Relaxed structures: In5AlP4As2

In In5AlP4As2, one P atom in 12 (site 2 of 3) was replaced by N or Ge. All runs used one cell of 36 atoms, in which the atoms and the lattice relaxed.

N substituting for P (site 2 of 3) in In5AlP4As2 (Cm), 1 in 12, relaxed in PBEsol:
36
Lattice="-1.1913 -6.1898 -6.693 -1.1913 6.1898 -6.693 9.492 0 -6.6862" pbc="T T T"
N 7.109 0 -19.078
Al 7.143 0 -17.162
As 6.024 -1.897 -16.023
As 6.024 1.897 -16.023
P 2.253 0 -15.92
In 5.947 -2.002 -13.393
In 5.947 2.002 -13.393
In 2.363 0 -13.347
P 4.812 -4.132 -12.592
P 8.325 -2.117 -12.578
P 8.325 2.117 -12.578
P 4.812 4.132 -12.592
P 1.134 -2.06 -12.53
P 1.134 2.06 -12.53
P 4.747 0 -12.403
In 4.727 -4.159 -10.068
In 8.26 -2.012 -10.063
In 8.26 2.012 -10.063
In 4.727 4.159 -10.068
In 1.132 -2.033 -10.004
Al 4.831 0 -10.015
In 1.132 2.033 -10.004
P -0.216 0 -9.335
As 0.018 -4.265 -9.152
As 3.611 -1.959 -9.226
As 3.611 1.959 -9.226
As 0.018 4.265 -9.152
P 7.048 0 -9.134
In -0.035 0 -6.768
In 3.559 -2.027 -6.631
In 7.378 0 -6.557
In 3.559 2.027 -6.631
In -0.128 -4.377 -6.528
In -0.128 4.377 -6.528
P 2.326 0 -5.736
Al 2.406 0 -3.357

Ge substituting for P (site 2 of 3) in In5AlP4As2 (Cm), 1 in 12, relaxed in PBEsol:
36
Lattice="-1.2013 -6.2561 -6.8008 -1.2013 6.2561 -6.8008 9.5853 0 -6.7963" pbc="T T T"
Ge 7.159 0 -19.377
Al 7.25 0 -16.932
P 2.282 0 -16.186
As 6.041 -1.998 -16.138
As 6.041 1.998 -16.138
In 2.385 0 -13.62
In 5.976 -2.069 -13.521
In 5.976 2.069 -13.521
P 4.787 -4.184 -12.759
P 1.203 -2.09 -12.791
P 8.398 -2.077 -12.767
P 1.203 2.09 -12.791
P 8.398 2.077 -12.767
P 4.787 4.184 -12.759
P 4.761 0 -12.635
In 1.166 -2.037 -10.257
Al 4.829 0 -10.251
In 1.166 2.037 -10.257
In 4.771 -4.22 -10.225
In 8.362 -2.046 -10.229
In 8.362 2.046 -10.229
In 4.771 4.22 -10.225
As 0.066 -4.261 -9.402
As 3.648 -1.984 -9.385
P 7.057 0 -9.414
As 3.648 1.984 -9.385
As 0.066 4.261 -9.402
P -0.081 0 -9.345
In -0.023 -4.2 -6.774
In 3.588 -2.053 -6.758
In 0.012 0 -6.784
In 7.196 0 -6.85
In 3.588 2.053 -6.758
In -0.023 4.2 -6.774
P 2.394 0 -5.821
Al 2.451 0 -3.43
